Relaxed structures: Ga6AlP2As5

In Ga6AlP2As5, every P atom was replaced by N or Sb. Each began in the structure of Ga6AlP2As5, and the atoms and the lattice relaxed within its symmetry.

Ga6AlP2As5 (Cm), relaxed in PBEsol+D3(BJ) (SIESTA):
{"group": "Cm", "cell": {"a": 17.195, "b": 3.954, "c": 9.671, "beta": 111.94}, "sites": [["Al", "2a", 0.2859, 0, 0.8472], ["As", "2a", 0.0713, 0.5, 0.4648], ["As", "2a", 0.1462, 0, 0.18], ["As", "2a", 0.2155, 0.5, 0.8901], ["As", "2a", 0.4273, 0, 0.0384], ["As", "2a", 0.4964, 0.5, 0.7492], ["Ga", "2a", 0.0009, 0, 0.0044], ["Ga", "2a", 0.0701, 0.5, 0.7157], ["Ga", "2a", 0.1454, 0, 0.4316], ["Ga", "2a", 0.2199, 0.5, 0.146], ["Ga", "2a", 0.3525, 0.5, 0.5653], ["Ga", "2a", 0.4254, 0, 0.2901], ["P", "2a", 0.2856, 0, 0.6026], ["P", "2a", 0.3579, 0.5, 0.3246]]}

Ga6AlN2As5 (Cm), relaxed in PBEsol+D3(BJ) (SIESTA):
{"group": "Cm", "cell": {"a": 16.116, "b": 3.786, "c": 9.121, "beta": 110.55}, "sites": [["Al", "2a", 0.289, 0, 0.7948], ["As", "2a", 0.07, 0.5, 0.4645], ["As", "2a", 0.1588, 0, 0.1818], ["As", "2a", 0.2225, 0.5, 0.8763], ["As", "2a", 0.4165, 0, 0.0467], ["As", "2a", 0.4828, 0.5, 0.7528], ["Ga", "2a", 0.0027, 0, 0.0284], ["Ga", "2a", 0.0668, 0.5, 0.7247], ["Ga", "2a", 0.1587, 0, 0.445], ["Ga", "2a", 0.2439, 0.5, 0.1572], ["Ga", "2a", 0.3369, 0.5, 0.5432], ["Ga", "2a", 0.41, 0, 0.3111], ["N", "2a", 0.2853, 0, 0.5833], ["N", "2a", 0.3562, 0.5, 0.3404]]}

Ga6AlSb2As5 (Cm), relaxed in PBEsol+D3(BJ) (SIESTA):
{"group": "Cm", "cell": {"a": 17.775, "b": 4.091, "c": 9.992, "beta": 111.89}, "sites": [["Al", "2a", 0.2846, 0, 0.8763], ["As", "2a", 0.0066, 0, 0.752], ["As", "2a", 0.0721, 0.5, 0.4635], ["As", "2a", 0.1361, 0, 0.1752], ["As", "2a", 0.2125, 0.5, 0.8989], ["As", "2a", 0.4298, 0, 0.0295], ["Ga", "2a", 0.0739, 0.5, 0.7127], ["Ga", "2a", 0.1385, 0, 0.4228], ["Ga", "2a", 0.2037, 0.5, 0.1381], ["Ga", "2a", 0.3666, 0.5, 0.581], ["Ga", "2a", 0.4352, 0, 0.2778], ["Ga", "2a", 0.4979, 0.5, 0.9925], ["Sb", "2a", 0.2865, 0, 0.6151], ["Sb", "2a", 0.356, 0.5, 0.3145]]}
